Relaxed structures: CaCuPtSi2

Biaxial strain was applied to CaCuPtSi2 in the (001) plane. Positive strain is tensile. The atoms and the rest of the lattice relaxed, so that the only stress is the imposed one.

CaCuPtSi2 (I-4m2), relaxed in rVV10 (VASP):
{"group": "I-4m2", "cell": {"a": 4.178, "c": 9.951}, "sites": [["Ca", "2a", 0, 0, 0], ["Cu", "2d", 0, 0.5, 0.75], ["Pt", "2c", 0, 0.5, 0.25], ["Si", "4e", 0, 0, 0.3803]]}

CaCuPtSi2 (I-4m2), relaxed in vdW-DF3-opt1 (Quantum ESPRESSO):
{"group": "I-4m2", "cell": {"a": 4.104, "c": 9.857}, "sites": [["Ca", "2a", 0, 0, 0], ["Cu", "2d", 0, 0.5, 0.75], ["Pt", "2c", 0, 0.5, 0.25], ["Si", "4e", 0, 0, 0.3796]]}

CaCuPtSi2 (I-4m2), relaxed in r2SCAN+SOC (our DFT code):
{"group": "I-4m2", "cell": {"a": 4.109, "c": 9.894}, "sites": [["Ca", "2a", 0, 0, 0], ["Cu", "2d", 0, 0.5, 0.75], ["Pt", "2c", 0, 0.5, 0.25], ["Si", "4e", 0, 0, 0.3791]]}

CaCuPtSi2 (I-4m2), relaxed in HSEsol (our DFT code):
{"group": "I-4m2", "cell": {"a": 4.104, "c": 9.775}, "sites": [["Ca", "2a", 0, 0, 0], ["Cu", "2d", 0, 0.5, 0.75], ["Pt", "2c", 0, 0.5, 0.25], ["Si", "4e", 0, 0, 0.3784]]}

CaCuPtSi2 (I-4m2), -1.2% biaxial strain in the (001) plane, relaxed in r2SCAN (our DFT code):
{"group": "I-4m2", "cell": {"a": 4.064, "c": 9.999}, "sites": [["Ca", "2a", 0, 0, 0], ["Cu", "2d", 0, 0.5, 0.75], ["Pt", "2c", 0, 0.5, 0.25], ["Si", "4e", 0, 0, 0.3804]]}

CaCuPtSi2 (I-4m2), -1.2% biaxial strain in the (001) plane, relaxed in PBEsol (our DFT code):
{"group": "I-4m2", "cell": {"a": 4.036, "c": 9.983}, "sites": [["Ca", "2a", 0, 0, 0], ["Cu", "2d", 0, 0.5, 0.75], ["Pt", "2c", 0, 0.5, 0.25], ["Si", "4e", 0, 0, 0.3809]]}

CaCuPtSi2 (I-4m2), -1.2% biaxial strain in the (001) plane, relaxed in rVV10 (VASP):
{"group": "I-4m2", "cell": {"a": 4.127, "c": 10.061}, "sites": [["Ca", "2a", 0, 0, 0], ["Cu", "2d", 0, 0.5, 0.75], ["Pt", "2c", 0, 0.5, 0.25], ["Si", "4e", 0, 0, 0.3817]]}

CaCuPtSi2 (I-4m2), -1.2% biaxial strain in the (001) plane, relaxed in vdW-DF3-opt1 (Quantum ESPRESSO):
{"group": "I-4m2", "cell": {"a": 4.054, "c": 9.97}, "sites": [["Ca", "2a", 0, 0, 0], ["Cu", "2d", 0, 0.5, 0.75], ["Pt", "2c", 0, 0.5, 0.25], ["Si", "4e", 0, 0, 0.381]]}

CaCuPtSi2 (I-4m2), -1.2% biaxial strain in the (001) plane, relaxed in r2SCAN+SOC (our DFT code):
{"group": "I-4m2", "cell": {"a": 4.06, "c": 10.001}, "sites": [["Ca", "2a", 0, 0, 0], ["Cu", "2d", 0, 0.5, 0.75], ["Pt", "2c", 0, 0.5, 0.25], ["Si", "4e", 0, 0, 0.3804]]}

CaCuPtSi2 (I-4m2), -1.2% biaxial strain in the (001) plane, relaxed in HSEsol (our DFT code):
{"group": "I-4m2", "cell": {"a": 4.053, "c": 9.889}, "sites": [["Ca", "2a", 0, 0, 0], ["Cu", "2d", 0, 0.5, 0.75], ["Pt", "2c", 0, 0.5, 0.25], ["Si", "4e", 0, 0, 0.3798]]}

CaCuPtSi2 (I-4m2), -1.2% biaxial strain in the (001) plane, relaxed in HSE06 (our DFT code):
{"group": "I-4m2", "cell": {"a": 4.092, "c": 9.934}, "sites": [["Ca", "2a", 0, 0, 0], ["Cu", "2d", 0, 0.5, 0.75], ["Pt", "2c", 0, 0.5, 0.25], ["Si", "4e", 0, 0, 0.3798]]}

CaCuPtSi2 (I-4m2), +1.2% biaxial strain in the (001) plane, relaxed in r2SCAN (our DFT code):
{"group": "I-4m2", "cell": {"a": 4.163, "c": 9.785}, "sites": [["Ca", "2a", 0, 0, 0], ["Cu", "2d", 0, 0.5, 0.75], ["Pt", "2c", 0, 0.5, 0.25], ["Si", "4e", 0, 0, 0.3778]]}

CaCuPtSi2 (I-4m2), +1.2% biaxial strain in the (001) plane, relaxed in PBEsol (our DFT code):
{"group": "I-4m2", "cell": {"a": 4.134, "c": 9.761}, "sites": [["Ca", "2a", 0, 0, 0], ["Cu", "2d", 0, 0.5, 0.75], ["Pt", "2c", 0, 0.5, 0.25], ["Si", "4e", 0, 0, 0.3781]]}

CaCuPtSi2 (I-4m2), +1.2% biaxial strain in the (001) plane, relaxed in rVV10 (VASP):
{"group": "I-4m2", "cell": {"a": 4.228, "c": 9.842}, "sites": [["Ca", "2a", 0, 0, 0], ["Cu", "2d", 0, 0.5, 0.75], ["Pt", "2c", 0, 0.5, 0.25], ["Si", "4e", 0, 0, 0.3789]]}

CaCuPtSi2 (I-4m2), +1.2% biaxial strain in the (001) plane, relaxed in vdW-DF3-opt1 (Quantum ESPRESSO):
{"group": "I-4m2", "cell": {"a": 4.153, "c": 9.746}, "sites": [["Ca", "2a", 0, 0, 0], ["Cu", "2d", 0, 0.5, 0.75], ["Pt", "2c", 0, 0.5, 0.25], ["Si", "4e", 0, 0, 0.3781]]}

CaCuPtSi2 (I-4m2), +1.2% biaxial strain in the (001) plane, relaxed in r2SCAN+SOC (our DFT code):
{"group": "I-4m2", "cell": {"a": 4.159, "c": 9.79}, "sites": [["Ca", "2a", 0, 0, 0], ["Cu", "2d", 0, 0.5, 0.75], ["Pt", "2c", 0, 0.5, 0.25], ["Si", "4e", 0, 0, 0.3777]]}

CaCuPtSi2 (I-4m2), +1.2% biaxial strain in the (001) plane, relaxed in HSEsol (our DFT code):
{"group": "I-4m2", "cell": {"a": 4.152, "c": 9.68}, "sites": [["Ca", "2a", 0, 0, 0], ["Cu", "2d", 0, 0.5, 0.75], ["Pt", "2c", 0, 0.5, 0.25], ["Si", "4e", 0, 0, 0.3771]]}

CaCuPtSi2 (I-4m2), +1.2% biaxial strain in the (001) plane, relaxed in HSE06 (our DFT code):
{"group": "I-4m2", "cell": {"a": 4.191, "c": 9.73}, "sites": [["Ca", "2a", 0, 0, 0], ["Cu", "2d", 0, 0.5, 0.75], ["Pt", "2c", 0, 0.5, 0.25], ["Si", "4e", 0, 0, 0.3771]]}

CaCuPtSi2 (I-4m2), +2.4% biaxial strain in the (001) plane, relaxed in r2SCAN (our DFT code):
{"group": "I-4m2", "cell": {"a": 4.212, "c": 9.684}, "sites": [["Ca", "2a", 0, 0, 0], ["Cu", "2d", 0, 0.5, 0.75], ["Pt", "2c", 0, 0.5, 0.25], ["Si", "4e", 0, 0, 0.3765]]}

CaCuPtSi2 (I-4m2), +2.4% biaxial strain in the (001) plane, relaxed in PBEsol (our DFT code):
{"group": "I-4m2", "cell": {"a": 4.183, "c": 9.656}, "sites": [["Ca", "2a", 0, 0, 0], ["Cu", "2d", 0, 0.5, 0.75], ["Pt", "2c", 0, 0.5, 0.25], ["Si", "4e", 0, 0, 0.3767]]}

CaCuPtSi2 (I-4m2), +2.4% biaxial strain in the (001) plane, relaxed in rVV10 (VASP):
{"group": "I-4m2", "cell": {"a": 4.278, "c": 9.737}, "sites": [["Ca", "2a", 0, 0, 0], ["Cu", "2d", 0, 0.5, 0.75], ["Pt", "2c", 0, 0.5, 0.25], ["Si", "4e", 0, 0, 0.3774]]}

CaCuPtSi2 (I-4m2), +2.4% biaxial strain in the (001) plane, relaxed in vdW-DF3-opt1 (Quantum ESPRESSO):
{"group": "I-4m2", "cell": {"a": 4.202, "c": 9.639}, "sites": [["Ca", "2a", 0, 0, 0], ["Cu", "2d", 0, 0.5, 0.75], ["Pt", "2c", 0, 0.5, 0.25], ["Si", "4e", 0, 0, 0.3767]]}

CaCuPtSi2 (I-4m2), +2.4% biaxial strain in the (001) plane, relaxed in r2SCAN+SOC (our DFT code):
{"group": "I-4m2", "cell": {"a": 4.208, "c": 9.689}, "sites": [["Ca", "2a", 0, 0, 0], ["Cu", "2d", 0, 0.5, 0.75], ["Pt", "2c", 0, 0.5, 0.25], ["Si", "4e", 0, 0, 0.3764]]}

CaCuPtSi2 (I-4m2), +2.4% biaxial strain in the (001) plane, relaxed in HSEsol (our DFT code):
{"group": "I-4m2", "cell": {"a": 4.201, "c": 9.58}, "sites": [["Ca", "2a", 0, 0, 0], ["Cu", "2d", 0, 0.5, 0.75], ["Pt", "2c", 0, 0.5, 0.25], ["Si", "4e", 0, 0, 0.3759]]}

CaCuPtSi2 (I-4m2), +2.4% biaxial strain in the (001) plane, relaxed in HSE06 (our DFT code):
{"group": "I-4m2", "cell": {"a": 4.241, "c": 9.629}, "sites": [["Ca", "2a", 0, 0, 0], ["Cu", "2d", 0, 0.5, 0.75], ["Pt", "2c", 0, 0.5, 0.25], ["Si", "4e", 0, 0, 0.376]]}

CaCuPtSi2 (I-4m2), +2.4% biaxial strain in the (001) plane, other dimensions held, relaxed in r2SCAN (our DFT code):
{"group": "I-4m2", "cell": {"a": 4.212, "c": 9.891}, "sites": [["Ca", "2a", 0, 0, 0], ["Cu", "2d", 0, 0.5, 0.75], ["Pt", "2c", 0, 0.5, 0.25], ["Si", "4e", 0, 0, 0.3767]]}

CaCuPtSi2 (I-4m2), +2.4% biaxial strain in the (001) plane, other dimensions held, relaxed in PBEsol (our DFT code):
{"group": "I-4m2", "cell": {"a": 4.183, "c": 9.87}, "sites": [["Ca", "2a", 0, 0, 0], ["Cu", "2d", 0, 0.5, 0.75], ["Pt", "2c", 0, 0.5, 0.25], ["Si", "4e", 0, 0, 0.3769]]}

CaCuPtSi2 (I-4m2), +2.4% biaxial strain in the (001) plane, other dimensions held, relaxed in rVV10 (VASP):
{"group": "I-4m2", "cell": {"a": 4.278, "c": 9.95}, "sites": [["Ca", "2a", 0, 0, 0], ["Cu", "2d", 0, 0.5, 0.75], ["Pt", "2c", 0, 0.5, 0.25], ["Si", "4e", 0, 0, 0.3779]]}

CaCuPtSi2 (I-4m2), +2.4% biaxial strain in the (001) plane, other dimensions held, relaxed in vdW-DF3-opt1 (Quantum ESPRESSO):
{"group": "I-4m2", "cell": {"a": 4.202, "c": 9.856}, "sites": [["Ca", "2a", 0, 0, 0], ["Cu", "2d", 0, 0.5, 0.75], ["Pt", "2c", 0, 0.5, 0.25], ["Si", "4e", 0, 0, 0.377]]}

CaCuPtSi2 (I-4m2), +2.4% biaxial strain in the (001) plane, other dimensions held, relaxed in r2SCAN+SOC (our DFT code):
{"group": "I-4m2", "cell": {"a": 4.208, "c": 9.894}, "sites": [["Ca", "2a", 0, 0, 0], ["Cu", "2d", 0, 0.5, 0.75], ["Pt", "2c", 0, 0.5, 0.25], ["Si", "4e", 0, 0, 0.3765]]}

CaCuPtSi2 (I-4m2), +2.4% biaxial strain in the (001) plane, other dimensions held, relaxed in HSEsol (our DFT code):
{"group": "I-4m2", "cell": {"a": 4.201, "c": 9.778}, "sites": [["Ca", "2a", 0, 0, 0], ["Cu", "2d", 0, 0.5, 0.75], ["Pt", "2c", 0, 0.5, 0.25], ["Si", "4e", 0, 0, 0.3759]]}

CaCuPtSi2 (I-4m2), +2.4% biaxial strain in the (001) plane, other dimensions held, relaxed in HSE06 (our DFT code):
{"group": "I-4m2", "cell": {"a": 4.241, "c": 9.828}, "sites": [["Ca", "2a", 0, 0, 0], ["Cu", "2d", 0, 0.5, 0.75], ["Pt", "2c", 0, 0.5, 0.25], ["Si", "4e", 0, 0, 0.376]]}
